Hf3Cr2FeAu3Si6 (F222)

This crystal was built from HfFeNiSi2 (I-4m2) by replacing Ni by Au, then replacing 66.7% of the Fe by Cr in an ordered pattern.

Structure relaxed by r2SCAN in the program VASP. Also run on that structure: SOGGA (VASP). Relaxed separately: PBEsol (GPAW) and the machine-learned potential PET-OMat-S.

Computing times, on virtual CPUs of a shared Intel Xeon server
Method | k-points | One run
r2SCAN (VASP) | 6×6×6 | not given
r2SCAN (GPAW) | 6×6×6 | 32 min on 8 CPUs
PBEsol (GPAW) | 6×6×6 | 13 min on 8 CPUs
SOGGA (VASP) | 6×6×6 | not given
PET-OMat-S | n/a | under 1 s on 1 CPU
PBEsol+DMFT (w2dynamics) | 8×8×8 | not given
One run is the wall time to compute the 15-atom cell from scratch, at fixed geometry with those k-points, plus any analysis of its bands, orbitals and charges, which differs between methods. DMFT's k-points and times are for primitive cells, which can have fewer atoms, and one run covers its bands and all the iterations of its loop.

r2SCAN tends to overstate a metal's moments. SOGGA is a GGA for solids, which keeps the gradient expansion to second order. The density of states is a broadened average over interpolated bands, and can be 20% or more from the value at the Fermi level itself. The spins were started parallel, and another order may lie lower.

The crystal is orthorhombic (F222). Its primitive cell in extended XYZ format, in Å:
15
Lattice="-3.8888 -3.8888 0 -1.9444 -1.9444 5.2415 -7.796 3.9071 0" pbc="T T T"
Si -3.889 -3.889 4.129
Si -7.889 -3.884 4.108
Si -7.685 0.014 4.108
Si -5.847 1.852 1.133
Si -1.944 -1.944 1.113
Si -5.838 -1.833 1.133
Cr -9.713 -0.009 2.621
Cr -5.86 -3.862 2.621
Fe -5.842 0.009 2.621
Au -7.816 1.983 2.621
Au -3.869 -1.965 2.621
Au -7.787 -1.935 2.621
Hf 0 0 0
Hf -3.903 0.014 0
Hf -7.782 0.004 0

Property | r2SCAN | PBEsol | PET-OMat-S | SOGGA
Formation energy (eV/atom) | −0.244 | n/a | −0.279 | n/a
Spin moment per atom (μB) | 0.59 | 0.29 | n/a | 0.34
Volume per atom (Å³) | 15.90 | 15.38 | 15.72 | n/a
Density of states within 0.4 eV of E_F (states/eV per atom) | 0.49 | 0.67 | n/a | 0.67

It has no band gap in r2SCAN. Dynamical mean-field theory (PBEsol+DMFT in w2dynamics; U = 4.5 eV and J = 0.7 eV on Cr d; U = 6.6 eV and J = 0.82 eV on Fe d) describes the paramagnet at 600 K. Such results depend on U and J. The paramagnet is a bad metal, in which d electrons of Cr scatter too strongly to form quasiparticles, so it has no mass enhancement. It has unscreened d moments of up to 2.7 μB.

At 0 K, PET-OMat-S finds a vibration that is very soft or unstable. Its r2SCAN energy of mixing from HfFeAuSi2 and HfCrAuSi2 in the I-4m2 structure is −18 meV/atom.